Computed properties of Rh2PtCu (P4mm)

This crystal was built from Ru2PtCu (P4mm; itself made from Pt by substitution) by replacing Ru by Rh.

How was it computed?
The geometry is from PBEsol (420 eV cutoff) under symmetry constraints. Values from the machine-learned potential PET-OMAD-S follow a separate relaxation.

Computing times, on virtual CPUs of a shared Intel Xeon (Granite Rapids) server
Method | k-points | One run
PBEsol | 14×14×5 | 60 s on 1 CPU
r2SCAN | 14×14×5 | 78 s on 1 CPU
PET-OMAD-S | n/a | under 1 s on 1 CPU
One run is the wall time to compute the 4-atom cell from scratch, at fixed geometry with those k-points, plus any analysis of its bands, orbitals and charges, which differs between methods.

The plasma energy is the unscreened one, from the bands' slopes on the Fermi surface, which was sampled on a fine grid of its own, and not on the k-mesh. It is not the plasmon's energy, which is shifted by transitions between bands. Among metals that have been measured, Drude fits to optical data mostly come within 10% of such values for simple and noble metals. They are up to about 40% lower for transition metals and their compounds, and lower still for strongly correlated ones. The mean over directions is a root mean square. Spin-orbit coupling can matter with Pt: in tests on metals with 5d elements, it lowered the plasma energy by 5% typically and 17% at most. The resistivity is only the part that phonons cause in a perfect, ordered crystal, by the Boltzmann equation with harmonic phonons and no thermal expansion. In tests, half of 39 compounds measured 1.2 to 2 times PBEsol's, in part from their defects. A third measured more, carbides often several times as much, and a few somewhat less. Spin-orbit coupling is left out, and can matter with Pt: in tests with Ta, W, Re, Ir and Pt, leaving it out put the resistivity 4 to 36% low. The mean over directions is the inverse of the mean conductivity, and is near a polycrystal's value.

What does the calculation predict?
Property | PBEsol | PET-OMAD-S
Formation energy (eV/atom) | −0.008 | −0.021
Volume per atom (Å³) | 13.42 | 13.41
Resistivity from phonons at 300 K (mean over directions), in μΩ cm | 12.4 | n/a
Drude plasma energy (mean over directions), in eV | 5.50 | n/a

It has no band gap in PBEsol, and the states at the Fermi level are mainly Rh d.

What is known of its stability?
At 0 K, PBEsol finds no imaginary vibration in a supercell of 128 atoms.

Where are the atoms?
The crystal is tetragonal (P4mm). Its primitive cell in JSON:
{"lattice_angstrom": [[2.6983, 0.0, 0.0], [0.0, 2.6983, 0.0], [0.0, 0.0, 7.3738]], "species": ["Cu", "Rh", "Rh", "Pt"], "fractional": [[0.5, 0.5, 0.7456], [0.5, 0.5, 0.2589], [0.0, 0.0, 0.5022], [0.0, 0.0, 0.9933]]}